Relaxed structures: Ba2ScPbO6

One point defect at a time was put into Ba2ScPbO6: Ba vacancy; Sc-on-Ba antisite; C interstitial. The perfect cell has 30 atoms. Its lattice was held, and the atoms relaxed.

Ba2ScPbO6 (Fm-3m), relaxed in r2SCAN+rVV10:
{"group": "Fm-3m", "cell": {"a": 8.42}, "sites": [["Ba", "8c", 0.25, 0.25, 0.25], ["O", "24e", 0, 0, 0.2537], ["Pb", "4a", 0, 0, 0], ["Sc", "4b", 0, 0, 0.5]]}

A neutral Ba vacancy in Ba2ScPbO6 (Fm-3m), 30-atom cell, relaxed in r2SCAN:
{"group": "I-4m2", "cell": {"a": 5.976, "c": 25.354}, "sites": [["Ba", "2a", 0, 0, 0], ["Ba", "4e", 0, 0, 0.1676], ["Ba", "4e", 0, 0, 0.3367], ["O", "4f", 0, 0.5, 0.0016], ["O", "4f", 0, 0.5, 0.1657], ["O", "4f", 0, 0.5, 0.6677], ["O", "8h", 0.2461, 0.2539, 0.75], ["O", "16j", 0.2365, 0.244, 0.0883], ["Pb", "2c", 0, 0.5, 0.25], ["Pb", "4f", 0, 0.5, 0.5812], ["Sc", "2d", 0, 0.5, 0.75], ["Sc", "4f", 0, 0.5, 0.0811]]}

A neutral Ba vacancy in Ba2ScPbO6 (Fm-3m), 30-atom cell, relaxed in PBEsol:
{"group": "I-4m2", "cell": {"a": 5.946, "c": 25.228}, "sites": [["Ba", "2c", 0, 0.5, 0.25], ["Ba", "4f", 0, 0.5, 0.0826], ["Ba", "4f", 0, 0.5, 0.5867], ["O", "4e", 0, 0, 0.082], ["O", "4e", 0, 0, 0.252], ["O", "4e", 0, 0, 0.4154], ["O", "8g", 0.2452, 0.2452, 0], ["O", "16j", 0.2353, 0.2555, 0.3389], ["Pb", "2b", 0, 0, 0.5], ["Pb", "4e", 0, 0, 0.1688], ["Sc", "2a", 0, 0, 0], ["Sc", "4e", 0, 0, 0.3312]]}

A neutral Ba vacancy in Ba2ScPbO6 (Fm-3m), 30-atom cell, relaxed in r2SCAN+rVV10:
{"group": "I-4m2", "cell": {"a": 5.953, "c": 25.259}, "sites": [["Ba", "2a", 0, 0, 0], ["Ba", "4e", 0, 0, 0.1678], ["Ba", "4e", 0, 0, 0.3364], ["O", "4f", 0, 0.5, 0.0016], ["O", "4f", 0, 0.5, 0.1656], ["O", "4f", 0, 0.5, 0.6677], ["O", "8h", 0.2461, 0.2539, 0.75], ["O", "16j", 0.2365, 0.244, 0.0883], ["Pb", "2c", 0, 0.5, 0.25], ["Pb", "4f", 0, 0.5, 0.5813], ["Sc", "2d", 0, 0.5, 0.75], ["Sc", "4f", 0, 0.5, 0.0811]]}

A neutral Sc-on-Ba antisite in Ba2ScPbO6 (Fm-3m), 30-atom cell, relaxed in r2SCAN:
30
Lattice="-4.2257 -4.2257 0 -4.2257 4.2257 0 -4.2257 0 -12.6771" pbc="T T T"
O -8.294 2.218 -12.661
Pb -8.399 -4.02 -12.648
O -8.996 -1.957 -12.553
Sc -8.469 0.037 -12.617
O -10.568 0.768 -12.471
O -6.425 -0.369 -12.281
Sc -5.706 -1.848 -10.981
O -8.819 0.579 -10.551
O -4.246 -0.416 -10.541
Ba -6.393 2.025 -10.474
O -6.369 -0.673 -9.099
O -8.775 -2.29 -8.504
Pb -8.45 -0.133 -8.523
Sc -4.219 -0.114 -8.447
O -10.627 -0.046 -8.249
O -8.193 2.009 -8.204
Ba -6.315 -2.19 -6.412
O -4.518 0.002 -6.4
O -8.219 -0.153 -6.344
Ba -6.32 2.125 -6.258
O -2.094 0.024 -4.351
O -4.252 -2.13 -4.281
Sc -8.424 0.022 -4.238
Pb -4.249 0.012 -4.213
O -4.226 2.164 -4.146
O -6.376 0.045 -4
Ba -6.364 -2.083 -2.193
O -8.588 0.119 -2.091
Ba -6.277 2.222 -2.121
O -4.124 0.02 -1.993

A neutral Sc-on-Ba antisite in Ba2ScPbO6 (Fm-3m), 30-atom cell, relaxed in PBEsol:
30
Lattice="-4.2046 -4.2046 0 -4.2046 4.2046 0 -4.2046 0 -12.6138" pbc="T T T"
Pb -8.349 -3.994 -12.587
Sc -8.426 0.048 -12.556
O -8.969 -1.93 -12.476
O -10.502 0.801 -12.427
O -6.392 -0.353 -12.2
Sc -5.691 -1.821 -10.901
O -4.193 -0.445 -10.485
O -8.776 0.602 -10.503
Ba -6.376 1.986 -10.428
O -6.334 -0.706 -9.081
O -8.772 -2.299 -8.474
Pb -8.41 -0.147 -8.483
Sc -4.204 -0.122 -8.404
O -10.585 -0.042 -8.164
O -8.15 1.994 -8.133
Ba -6.27 -2.184 -6.379
O -4.548 0.013 -6.375
O -8.133 -0.178 -6.306
Ba -6.286 2.112 -6.234
O -2.075 0.014 -4.374
O -4.254 -2.126 -4.299
Sc -8.377 0.023 -4.219
Pb -4.228 0.013 -4.194
O -4.191 2.163 -4.102
O -6.35 0.068 -3.921
Ba -6.327 -2.077 -2.183
O -8.596 0.143 -2.095
Ba -6.227 2.229 -2.103
O -4.061 -0.001 -1.981
O -4.023 2.206 -0.027

A neutral Sc-on-Ba antisite in Ba2ScPbO6 (Fm-3m), 30-atom cell, relaxed in r2SCAN+rVV10:
30
Lattice="-4.2098 -4.2098 0 -4.2098 4.2098 0 -4.2098 0 -12.6293" pbc="T T T"
Pb -8.368 -4.013 -12.6
Sc -8.436 0.045 -12.569
O -8.95 -1.95 -12.502
O -10.525 0.762 -12.416
O -6.394 -0.367 -12.235
Sc -5.705 -1.84 -10.914
O -4.224 -0.423 -10.503
O -8.786 0.581 -10.508
Ba -6.368 2.025 -10.44
O -6.347 -0.684 -9.068
O -8.75 -2.282 -8.474
Pb -8.418 -0.134 -8.49
Sc -4.21 -0.112 -8.419
O -10.589 -0.038 -8.221
O -8.16 2.002 -8.173
Ba -6.294 -2.183 -6.383
O -4.504 0.003 -6.376
O -8.186 -0.152 -6.321
Ba -6.299 2.118 -6.233
O -4.24 -2.121 -4.271
O -2.085 0.021 -4.336
Sc -8.394 0.023 -4.221
Pb -4.233 0.013 -4.198
O -4.206 2.157 -4.131
O -6.353 0.051 -3.985
Ba -6.339 -2.072 -2.179
O -8.553 0.126 -2.087
Ba -6.258 2.212 -2.109
O -4.111 0.013 -1.988
O -4.032 2.204 -0.008

A neutral C interstitial in Ba2ScPbO6 (Fm-3m), 30-atom cell, relaxed in r2SCAN:
31
Lattice="-4.2257 -4.2257 0 -4.2257 4.2257 0 -4.2257 0 -12.6771" pbc="T T T"
O -8.439 -2.023 -12.641
O -10.521 0.096 -12.521
Ba -6.215 -1.926 -10.95
Ba -6.385 2.199 -10.91
O -4.391 -0.008 -10.676
O -8.158 0.181 -10.645
Sc -3.972 0.591 -8.942
O -6.327 -3.36 -8.672
O -9.227 -2.046 -8.622
Pb -8.547 0.013 -8.483
O -8.103 2.573 -8.123
O -5.745 -0.483 -7.824
C -4.589 -0.854 -7.422
O -4.011 -0.18 -6.478
O -8.726 -0.141 -6.295
Ba -6.256 1.971 -6.136
Ba -6.464 -2.398 -5.975
O -6.358 -0.148 -4.499
O -4.247 -2.226 -4.385
Sc -8.436 -0.075 -4.235
O -4.253 2.002 -4.238
Pb -4.273 -0.139 -4.057
O -2.132 -0.113 -4.084
O -8.206 0.047 -2.251
Ba -6.375 -2.134 -2.102
Ba -6.302 2.101 -2.107
O -4.517 -0.089 -2.029
O -2.125 0.072 -0.269
Pb -8.418 0.083 -0.164
O -4.217 2.147 -0.151
Sc -4.221 0.041 -0.044

A neutral C interstitial in Ba2ScPbO6 (Fm-3m), 30-atom cell, relaxed in PBEsol:
31
Lattice="-4.2046 -4.2046 0 -4.2046 4.2046 0 -4.2046 0 -12.6138" pbc="T T T"
O -8.408 -2.007 -12.549
O -10.461 0.109 -12.421
Ba -6.193 -1.915 -10.905
Ba -6.358 2.185 -10.872
O -4.389 -0.04 -10.617
O -8.074 0.193 -10.596
Sc -3.976 0.587 -8.893
O -6.317 -3.307 -8.642
O -9.228 -2.041 -8.606
Pb -8.525 0.014 -8.445
O -8.065 2.539 -8.047
O -5.724 -0.466 -7.753
C -4.561 -0.842 -7.357
O -3.959 -0.142 -6.44
O -8.716 -0.17 -6.26
Ba -6.209 1.961 -6.104
Ba -6.418 -2.396 -5.941
O -6.323 -0.157 -4.517
O -4.2 -2.222 -4.414
Sc -8.378 -0.077 -4.218
O -4.221 2.002 -4.193
Pb -4.244 -0.143 -4.036
O -2.1 -0.098 -4.023
O -8.105 0.08 -2.248
Ba -6.348 -2.125 -2.098
Ba -6.257 2.085 -2.099
O -4.556 -0.121 -2.013
O -2.124 0.063 -0.307
Pb -8.374 0.083 -0.165
O -4.193 2.126 -0.182
Sc -4.202 0.038 -0.043

A neutral C interstitial in Ba2ScPbO6 (Fm-3m), 30-atom cell, relaxed in r2SCAN+rVV10:
31
Lattice="-4.2098 -4.2098 0 -4.2098 4.2098 0 -4.2098 0 -12.6293" pbc="T T T"
O -8.407 -2.011 -12.597
O -10.478 0.102 -12.468
Ba -6.187 -1.913 -10.896
Ba -6.358 2.199 -10.855
O -4.372 0.007 -10.629
O -8.126 0.176 -10.6
Sc -3.946 0.596 -8.897
O -6.287 -3.346 -8.625
O -9.196 -2.037 -8.567
Pb -8.494 0.014 -8.445
O -8.068 2.555 -8.124
O -5.738 -0.502 -7.828
C -4.583 -0.871 -7.42
O -4.014 -0.196 -6.469
O -8.692 -0.128 -6.27
Ba -6.239 1.964 -6.116
Ba -6.444 -2.39 -5.954
O -6.338 -0.148 -4.487
O -4.236 -2.219 -4.359
Sc -8.407 -0.077 -4.217
O -4.24 1.995 -4.229
O -2.126 -0.117 -4.075
Pb -4.261 -0.138 -4.046
O -8.174 0.04 -2.24
Ba -6.348 -2.126 -2.092
Ba -6.281 2.096 -2.096
O -4.499 -0.078 -2.022
O -2.116 0.073 -0.267
Pb -8.384 0.085 -0.158
O -4.198 2.142 -0.14
Sc -4.202 0.045 -0.04
